Relaxed structures: Ge3Si

One point defect at a time was put into Ge3Si: Ge-on-Si antisite (site 2 of 2); Si-on-Ge antisite (site 3 of 6); Si-on-Ge antisite (site 6 of 6). The perfect cell has 32 atoms. Its lattice was held, and the atoms relaxed.

A neutral Ge-on-Si antisite (site 2 of 2) in Ge3Si (P3m1), 32-atom cell, relaxed in PBEsol (GPAW):
{"group": "P3m1", "cell": {"a": 7.932, "c": 13.008}, "sites": [["Ge", "1a", 0, 0, 0.6579], ["Ge", "1a", 0, 0, 0.8475], ["Ge", "1b", "1/3", "2/3", 0.1541], ["Ge", "1b", "1/3", "2/3", 0.3432], ["Ge", "1c", "2/3", "1/3", 0.0892], ["Ge", "1c", "2/3", "1/3", 0.4085], ["Ge", "1c", "2/3", "1/3", 0.5973], ["Ge", "3d", 0.1668, 0.3337, 0.0895], ["Ge", "3d", 0.167, 0.3339, 0.4079], ["Ge", "3d", 0.1688, 0.3376, 0.5963], ["Ge", "3d", 0.3334, 0.1667, 0.154], ["Ge", "3d", 0.3334, 0.1667, 0.3439], ["Ge", "3d", 0.5, 0, 0.8443], ["Si", "1c", "2/3", "1/3", 0.9049], ["Si", "3d", 0.0001, 0.5001, 0.6577], ["Si", "3d", 0.167, 0.334, 0.9055]]}

A neutral Si-on-Ge antisite (site 3 of 6) in Ge3Si (P3m1), 32-atom cell, relaxed in PBEsol (GPAW):
{"group": "P3m1", "cell": {"a": 7.932, "c": 13.008}, "sites": [["Ge", "1a", 0, 0, 0.4087], ["Ge", "1a", 0, 0, 0.5975], ["Ge", "1b", "1/3", "2/3", 0.8444], ["Ge", "1c", "2/3", "1/3", 0.1538], ["Ge", "1c", "2/3", "1/3", 0.3437], ["Ge", "3d", 0.0001, 0.5, 0.0892], ["Ge", "3d", 0.0001, 0.5001, 0.4081], ["Ge", "3d", 0.1646, 0.3292, 0.153], ["Ge", "3d", 0.1663, 0.3327, 0.3433], ["Ge", "3d", 0.3326, 0.1663, 0.845], ["Ge", "3d", 0.5, 0, 0.5973], ["Si", "1a", 0, 0, 0.0894], ["Si", "1a", 0, 0, 0.9081], ["Si", "1b", "1/3", "2/3", 0.6577], ["Si", "3d", 0.333, 0.1665, 0.658], ["Si", "3d", 0.5, 0.0001, 0.9049]]}

A neutral Si-on-Ge antisite (site 6 of 6) in Ge3Si (P3m1), 32-atom cell, relaxed in PBEsol (GPAW):
{"group": "P3m1", "cell": {"a": 7.932, "c": 13.008}, "sites": [["Ge", "1a", 0, 0, 0.3407], ["Ge", "1b", "1/3", "2/3", 0.0892], ["Ge", "1b", "1/3", "2/3", 0.4085], ["Ge", "1b", "1/3", "2/3", 0.5974], ["Ge", "1c", "2/3", "1/3", 0.8451], ["Ge", "3d", 0.0001, 0.5001, 0.1541], ["Ge", "3d", 0.1666, 0.3332, 0.8444], ["Ge", "3d", 0.3291, 0.1646, 0.0903], ["Ge", "3d", 0.3325, 0.1663, 0.4079], ["Ge", "3d", 0.333, 0.1665, 0.597], ["Ge", "3d", 0.5, 0, 0.344], ["Si", "1a", 0, 0, 0.1537], ["Si", "1b", "1/3", "2/3", 0.9049], ["Si", "1c", "2/3", "1/3", 0.6576], ["Si", "3d", 0.1666, 0.3333, 0.6577], ["Si", "3d", 0.3328, 0.1664, 0.9055]]}
